Relaxed structures: NaCa3Bi2H

Films of NaCa3Bi2H with (100) faces were cut to different thicknesses. Each has the bulk's composition, and bare surfaces. Indices refer to the conventional cell of the ordered crystal (Immm). On the tetragonal axes of the simpler crystal in which Na and Ca aren't told apart, (100) is of the type {100}. The in-plane lattice was held at the bulk's, and all atoms relaxed.

The (100) surface of NaCa3Bi2H (Immm), 4.6 Å film, relaxed in r2SCAN:
14
Lattice="17.0179 0 0 0 4.7525 0 0 0 15.2918" pbc="T T F"
Na 8.509 2.376 5.835
H 0 0 5.959
Bi 6.21 0 6.631
Bi 10.807 0 6.631
Ca 0 2.376 6.648
Ca 3.054 0 6.852
Ca 13.964 0 6.852
Ca 5.455 2.376 8.44
Ca 11.563 2.376 8.44
Ca 8.509 0 8.644
Bi 2.298 2.376 8.661
Bi 14.719 2.376 8.661
H 8.509 2.376 9.333
Na 0 0 9.457

The (100) surface of NaCa3Bi2H (Immm), 4.6 Å film, relaxed in PBEsol:
14
Lattice="16.8436 0 0 0 4.7153 0 0 0 15.2918" pbc="T T F"
Na 8.422 2.358 5.789
H 0 0 6.091
Bi 6.121 0 6.562
Bi 10.723 0 6.562
Ca 0 2.358 6.745
Ca 2.985 0 6.886
Ca 13.858 0 6.886
Ca 5.437 2.358 8.406
Ca 11.407 2.358 8.406
Ca 8.422 0 8.547
Bi 2.301 2.358 8.73
Bi 14.543 2.358 8.73
H 8.422 2.358 9.201
Na 0 0 9.502

The (100) surface of NaCa3Bi2H (Immm), 6.9 Å film, relaxed in r2SCAN:
21
Lattice="17.0179 0 0 0 4.7525 0 0 0 17.5836" pbc="T T F"
Na 8.509 2.376 5.698
Bi 6.245 0 6.382
Bi 10.773 0 6.382
H 0 0 6.493
Ca 0 2.376 6.499
Ca 3.261 0 6.784
Ca 13.756 0 6.784
Na 0 0 8.792
Ca 8.509 0 8.792
Bi 2.322 2.376 8.792
Ca 5.924 2.376 8.792
H 8.509 2.376 8.792
Ca 11.094 2.376 8.792
Bi 14.696 2.376 8.792
Ca 3.261 0 10.8
Ca 13.756 0 10.8
H 0 0 11.091
Ca 0 2.376 11.085
Bi 6.245 0 11.201
Bi 10.773 0 11.201
Na 8.509 2.376 11.885

The (100) surface of NaCa3Bi2H (Immm), 6.9 Å film, relaxed in PBEsol:
21
Lattice="16.8436 0 0 0 4.7153 0 0 0 17.5836" pbc="T T F"
Na 8.422 2.358 5.741
Bi 6.175 0 6.4
Bi 10.669 0 6.4
H 0 0 6.505
Ca 0 2.358 6.496
Ca 3.191 0 6.79
Ca 13.653 0 6.79
Na 0 0 8.792
Ca 8.422 0 8.792
Bi 2.299 2.358 8.792
Ca 5.84 2.358 8.792
H 8.422 2.358 8.792
Ca 11.003 2.358 8.792
Bi 14.545 2.358 8.792
Ca 3.191 0 10.794
Ca 13.653 0 10.794
H 0 0 11.078
Ca 0 2.358 11.088
Bi 6.175 0 11.184
Bi 10.669 0 11.184
Na 8.422 2.358 11.842

The (100) surface of NaCa3Bi2H (Immm), 9.2 Å film, relaxed in r2SCAN:
28
Lattice="17.0179 0 0 0 4.7525 0 0 0 19.8754" pbc="T T F"
Na 8.509 2.376 5.805
H 0 0 6.148
Bi 6.213 0 6.54
Bi 10.805 0 6.54
Ca 0 2.376 6.537
Ca 3.249 0 6.86
Ca 13.769 0 6.86
Ca 8.509 0 8.618
Bi 2.301 2.376 8.688
Ca 5.724 2.376 8.65
Ca 11.294 2.376 8.65
Bi 14.716 2.376 8.688
Na 0 0 8.798
H 8.509 2.376 8.895
H 0 0 10.981
Na 8.509 2.376 11.077
Ca 2.785 0 11.225
Bi 6.207 0 11.187
Bi 10.81 0 11.187
Ca 14.233 0 11.225
Ca 0 2.376 11.257
Ca 5.26 2.376 13.016
Ca 11.758 2.376 13.016
Ca 8.509 0 13.338
Bi 2.296 2.376 13.336
Bi 14.722 2.376 13.336
H 8.509 2.376 13.728
Na 0 0 14.07

The (100) surface of NaCa3Bi2H (Immm), 9.2 Å film, relaxed in PBEsol:
28
Lattice="16.8436 0 0 0 4.7153 0 0 0 19.8754" pbc="T T F"
Na 8.422 2.358 5.848
H 0 0 6.253
Bi 6.133 0 6.547
Bi 10.711 0 6.547
Ca 0 2.358 6.595
Ca 3.18 0 6.897
Ca 13.664 0 6.897
Ca 8.422 0 8.61
Ca 5.665 2.358 8.66
Ca 11.178 2.358 8.66
Na 0 0 8.834
Bi 2.284 2.358 8.754
Bi 14.559 2.358 8.754
H 8.422 2.358 8.854
H 0 0 11.021
Na 8.422 2.358 11.042
Bi 6.137 0 11.121
Bi 10.706 0 11.121
Ca 2.757 0 11.215
Ca 14.087 0 11.215
Ca 0 2.358 11.265
Ca 5.242 2.358 12.978
Ca 11.601 2.358 12.978
Ca 8.422 0 13.281
Bi 2.289 2.358 13.329
Bi 14.555 2.358 13.329
H 8.422 2.358 13.622
Na 0 0 14.028
